Computed properties of ScHfSi2 (Cmmm)

This crystal was built from ScVSi2 (Pmm2; itself made from TiSi by substitution) by replacing V by Nb, then replacing Nb by Hf.

PBE: plane-wave DFT (VASP), gave the structure
MACE-MPA-0: machine-learned potential, relaxed for itself
LAK: meta-GGA DFT (VASP), at the PBE geometry

Computing times, on virtual CPUs of a shared server
Method | k-points | One run
PBE (VASP) | 13×13×5 | 78 s on 1 CPU
LAK (VASP) | 13×13×5 | 4 min on 2 CPUs
MACE-MPA-0 | n/a | under 1 s on 1 CPU
One run is the wall time to compute the 4-atom cell from scratch, at fixed geometry with those k-points, plus any analysis of its bands, orbitals and charges, which differs between methods.

A machine-learned potential finds that this structure, once disturbed, distorts and gains at least 346 meV per atom. The density of states is a broadened average over interpolated bands, and can be 20% or more from the value at the Fermi level itself. The Fermi velocity is from interpolated bands, which at times puts it 10 to 20% too low.

Property | PBE | MACE-MPA-0 | LAK
Formation energy (eV/atom) | −0.470 | −0.467 | n/a
Volume per atom (Å³) | 17.67 | 17.52 | n/a
Density of states at E_F (states/eV per atom) | 0.79 | n/a | 0.71
Highest phonon at Γ (cm⁻¹) | 311 | 321 | n/a
Mean Fermi velocity (10⁵ m/s) | 3.3 | n/a | 3.5

It has no band gap in PBE, and the states at the Fermi level are mainly Sc d and Hf d.

At 0 K, PBE finds no imaginary vibration at the zone centre, though MACE-MPA-0 finds it unstable against strain.

The crystal is orthorhombic (Cmmm). Its primitive cell in fractional coordinates:
a, b, c = 3.036, 3.036, 7.752 Å; α, β, γ = 90°, 90°, 98.45°
Si 0.5508 0.5508 0.7528
Si 0.5508 0.5508 0.2472
Sc 0.0508 0.0508 0.5
Hf 0.0508 0.0508 0